Relaxed structures: Ti2TaHfSi4

Biaxial strain was applied to Ti2TaHfSi4 in the (001) plane. Positive strain is tensile. Indices refer to the conventional cell of the ordered crystal (Pmmm). The atoms and the rest of the lattice relaxed, so that the only stress is the imposed one.

Ti2TaHfSi4 (Pmmm), -1% biaxial strain in the (001) plane, relaxed in PBEsol (VASP):
{"group": "Pmmm", "cell": {"a": 3.6, "b": 4.373, "c": 7.647}, "sites": [["Hf", "1g", 0, 0.5, 0.5], ["Si", "2q", 0, 0, 0.2455], ["Si", "2t", 0.5, 0.5, 0.2453], ["Ta", "1e", 0, 0.5, 0], ["Ti", "1b", 0.5, 0, 0], ["Ti", "1d", 0.5, 0, 0.5]]}

Ti2TaHfSi4 (Pmmm), +1% biaxial strain in the (001) plane, relaxed in PBEsol (VASP):
{"group": "Pmmm", "cell": {"a": 3.673, "b": 4.461, "c": 7.496}, "sites": [["Hf", "1g", 0, 0.5, 0.5], ["Si", "2q", 0, 0, 0.2455], ["Si", "2t", 0.5, 0.5, 0.2452], ["Ta", "1e", 0, 0.5, 0], ["Ti", "1b", 0.5, 0, 0], ["Ti", "1d", 0.5, 0, 0.5]]}

Ti2TaHfSi4 (Pmmm), +2% biaxial strain in the (001) plane, relaxed in PBEsol (VASP):
{"group": "Pmmm", "cell": {"a": 3.709, "b": 4.505, "c": 7.421}, "sites": [["Hf", "1g", 0, 0.5, 0.5], ["Si", "2q", 0, 0, 0.2456], ["Si", "2t", 0.5, 0.5, 0.2451], ["Ta", "1e", 0, 0.5, 0], ["Ti", "1b", 0.5, 0, 0], ["Ti", "1d", 0.5, 0, 0.5]]}

Ti2TaHfSi4 (Pmmm), +2% biaxial strain in the (001) plane, other dimensions held, relaxed in PBEsol (VASP):
{"group": "Pmmm", "cell": {"a": 3.709, "b": 4.505, "c": 7.569}, "sites": [["Hf", "1g", 0, 0.5, 0.5], ["Si", "2q", 0, 0, 0.2453], ["Si", "2t", 0.5, 0.5, 0.2448], ["Ta", "1e", 0, 0.5, 0], ["Ti", "1b", 0.5, 0, 0], ["Ti", "1d", 0.5, 0, 0.5]]}
